Relaxed structures: Ga2Al3N5

Biaxial strain was applied to Ga2Al3N5 in the (0001) plane. Positive strain is tensile. Indices refer to the conventional cell of the ordered crystal (R3m). On the cubic axes of the simpler crystal in which Al and Ga aren't told apart, (0001) is of the type {111}. The atoms and the rest of the lattice relaxed, so that the only stress is the imposed one.

Ga2Al3N5 (R3m), relaxed in r2SCAN (VASP):
{"group": "R3m", "cell": {"a": 3.128, "c": 38.311}, "sites": [["Al", "3a", 0, 0, 0.2006], ["Al", "3a", 0, 0, 0.4001], ["Al", "3a", 0, 0, 0.5995], ["Ga", "3a", 0, 0, 0.8002], ["Ga", "3a", 0, 0, 0.9996], ["N", "3a", 0, 0, 0.1515], ["N", "3a", 0, 0, 0.351], ["N", "3a", 0, 0, 0.55], ["N", "3a", 0, 0, 0.749], ["N", "3a", 0, 0, 0.9485]]}

Ga2Al3N5 (R3m), -1.2% biaxial strain in the (0001) plane, relaxed in r2SCAN (VASP):
{"group": "R3m", "cell": {"a": 3.09, "c": 38.49}, "sites": [["Al", "3a", 0, 0, 0.2005], ["Al", "3a", 0, 0, 0.4], ["Al", "3a", 0, 0, 0.5993], ["Ga", "3a", 0, 0, 0.8], ["Ga", "3a", 0, 0, 0.9994], ["N", "3a", 0, 0, 0.1517], ["N", "3a", 0, 0, 0.3512], ["N", "3a", 0, 0, 0.5502], ["N", "3a", 0, 0, 0.7491], ["N", "3a", 0, 0, 0.9486]]}

Ga2Al3N5 (R3m), -1.2% biaxial strain in the (0001) plane, relaxed in PBEsol (VASP):
{"group": "R3m", "cell": {"a": 3.092, "c": 38.504}, "sites": [["Al", "3a", 0, 0, 0.2004], ["Al", "3a", 0, 0, 0.4], ["Al", "3a", 0, 0, 0.5994], ["Ga", "3a", 0, 0, 0.8], ["Ga", "3a", 0, 0, 0.9995], ["N", "3a", 0, 0, 0.1515], ["N", "3a", 0, 0, 0.351], ["N", "3a", 0, 0, 0.5502], ["N", "3a", 0, 0, 0.7493], ["N", "3a", 0, 0, 0.9488]]}

Ga2Al3N5 (R3m), -2.4% biaxial strain in the (0001) plane, relaxed in r2SCAN (VASP):
{"group": "R3m", "cell": {"a": 3.052, "c": 38.667}, "sites": [["Al", "3a", 0, 0, 0.2004], ["Al", "3a", 0, 0, 0.3998], ["Al", "3a", 0, 0, 0.5991], ["Ga", "3a", 0, 0, 0.7998], ["Ga", "3a", 0, 0, 0.9992], ["N", "3a", 0, 0, 0.1519], ["N", "3a", 0, 0, 0.3513], ["N", "3a", 0, 0, 0.5503], ["N", "3a", 0, 0, 0.7493], ["N", "3a", 0, 0, 0.9487]]}

Ga2Al3N5 (R3m), -2.4% biaxial strain in the (0001) plane, relaxed in PBEsol (VASP):
{"group": "R3m", "cell": {"a": 3.055, "c": 38.697}, "sites": [["Al", "3a", 0, 0, 0.2003], ["Al", "3a", 0, 0, 0.3998], ["Al", "3a", 0, 0, 0.5992], ["Ga", "3a", 0, 0, 0.7997], ["Ga", "3a", 0, 0, 0.9992], ["N", "3a", 0, 0, 0.1517], ["N", "3a", 0, 0, 0.3512], ["N", "3a", 0, 0, 0.5503], ["N", "3a", 0, 0, 0.7495], ["N", "3a", 0, 0, 0.949]]}

Ga2Al3N5 (R3m), -3.6% biaxial strain in the (0001) plane, relaxed in r2SCAN (VASP):
{"group": "R3m", "cell": {"a": 3.015, "c": 38.855}, "sites": [["Al", "3a", 0, 0, 0.2003], ["Al", "3a", 0, 0, 0.3996], ["Al", "3a", 0, 0, 0.599], ["Ga", "3a", 0, 0, 0.7996], ["Ga", "3a", 0, 0, 0.999], ["N", "3a", 0, 0, 0.1522], ["N", "3a", 0, 0, 0.3515], ["N", "3a", 0, 0, 0.5505], ["N", "3a", 0, 0, 0.7495], ["N", "3a", 0, 0, 0.9489]]}

Ga2Al3N5 (R3m), -3.6% biaxial strain in the (0001) plane, relaxed in PBEsol (VASP):
{"group": "R3m", "cell": {"a": 3.017, "c": 38.895}, "sites": [["Al", "3a", 0, 0, 0.2001], ["Al", "3a", 0, 0, 0.3996], ["Al", "3a", 0, 0, 0.599], ["Ga", "3a", 0, 0, 0.7995], ["Ga", "3a", 0, 0, 0.999], ["N", "3a", 0, 0, 0.1519], ["N", "3a", 0, 0, 0.3514], ["N", "3a", 0, 0, 0.5505], ["N", "3a", 0, 0, 0.7497], ["N", "3a", 0, 0, 0.9491]]}

Ga2Al3N5 (R3m), -3.6% biaxial strain in the (0001) plane, other dimensions held, relaxed in r2SCAN (VASP):
{"group": "R3m", "cell": {"a": 3.015, "c": 38.311}, "sites": [["Al", "3a", 0, 0, 0.2003], ["Al", "3a", 0, 0, 0.3998], ["Al", "3a", 0, 0, 0.5991], ["Ga", "3a", 0, 0, 0.7997], ["Ga", "3a", 0, 0, 0.9991], ["N", "3a", 0, 0, 0.152], ["N", "3a", 0, 0, 0.3514], ["N", "3a", 0, 0, 0.5504], ["N", "3a", 0, 0, 0.7494], ["N", "3a", 0, 0, 0.9488]]}

Ga2Al3N5 (R3m), -3.6% biaxial strain in the (0001) plane, other dimensions held, relaxed in PBEsol (VASP):
{"group": "R3m", "cell": {"a": 3.017, "c": 38.317}, "sites": [["Al", "3a", 0, 0, 0.2003], ["Al", "3a", 0, 0, 0.3998], ["Al", "3a", 0, 0, 0.5991], ["Ga", "3a", 0, 0, 0.7997], ["Ga", "3a", 0, 0, 0.9991], ["N", "3a", 0, 0, 0.1518], ["N", "3a", 0, 0, 0.3513], ["N", "3a", 0, 0, 0.5504], ["N", "3a", 0, 0, 0.7495], ["N", "3a", 0, 0, 0.949]]}
